Crystal record: ScRhSi (P-62m)

ScRhSi was built from ScRuSi (P-62m) by replacing Ru by Rh.

We optimised the atoms and lattice with plane-wave r2SCAN in our DFT code, keeping the symmetry. We then ran the hybrid HSE06 (our DFT code) on the result. For comparison we relaxed it with PBEsol (our DFT code) and the machine-learned potential SevenNet-l3i5.

Computing times, on virtual CPUs of a shared AMD EPYC server
Method | k-points | One run
r2SCAN (our DFT code) | 5×5×9 | 39 s on 1 CPU
PBEsol (our DFT code) | 5×5×9 | 29 s on 1 CPU
MS1 (VASP) | 5×5×9 | not given
SCAN (VASP) | 5×5×9 | not given
HSE06 (our DFT code) | 5×5×9 | 67 s on 4 CPUs
HSEsol (our DFT code) | 5×5×9 | 73 s on 4 CPUs
SevenNet-l3i5 | n/a | under 1 s on 1 CPU
PBEsol+DMFT (w2dynamics) | 10×8×8 | not given
One run is the wall time to compute the 9-atom cell from scratch, at fixed geometry with those k-points, plus any analysis of its bands, orbitals and charges, which differs between methods. DMFT's k-points and times are for primitive cells, which can have fewer atoms, and one run covers its bands and all the iterations of its loop.

HSE06 tends to make a metal's bands too wide and its moments too large, so a GGA is often nearer to measurement. The density of states is a broadened average over interpolated bands, and can be 20% or more from the value at the Fermi level itself.

The crystal is hexagonal (P-62m). Its primitive cell in extended XYZ format, in Å:
9
Lattice="6.5784 0 0 -3.2892 5.6971 0 0 0 3.7673" pbc="T T T"
Si 0 0 0
Si 0 3.798 1.884
Si 3.289 1.899 1.884
Sc 2.762 0 0
Sc 1.908 3.305 0
Sc -1.381 2.392 0
Rh 4.971 0 1.884
Rh 0.804 1.392 1.884
Rh -2.486 4.305 1.884

Property | r2SCAN | HSE06 | PBEsol | SevenNet-l3i5
Formation energy (eV/atom) | −1.150 | n/a | −1.137 | −1.114
Volume per atom (Å³) | 15.69 | n/a | 15.37 | 15.88
Bulk modulus (GPa) | n/a | n/a | 166 | 155
Density of states at E_F (states/eV per atom) | 0.34 | 0.25 | 0.37 | n/a
Shear modulus (GPa) | n/a | n/a | 88 | 43
Debye temperature from elasticity (K) | n/a | n/a | 497 | 354
Highest phonon at Γ (cm⁻¹) | n/a | n/a | 393 | 346

It has no band gap in r2SCAN, and the states at the Fermi level are mainly Sc d and Rh d. It has none in HSE06 or HSEsol either. Dynamical mean-field theory (PBEsol+DMFT in w2dynamics; U = 4.5 eV and J = 0.67 eV on Rh d) describes the paramagnet at 600 K. Such results depend on U and J. The paramagnet is a Fermi liquid. It has a mass enhancement of 1.0 and no large unscreened d moment.

At 0 K, PBEsol finds an imaginary vibration in a supercell of 144 atoms, which may only come from too few k-points, though PBEsol in the program Quantum ESPRESSO finds no imaginary vibration at the zone centre.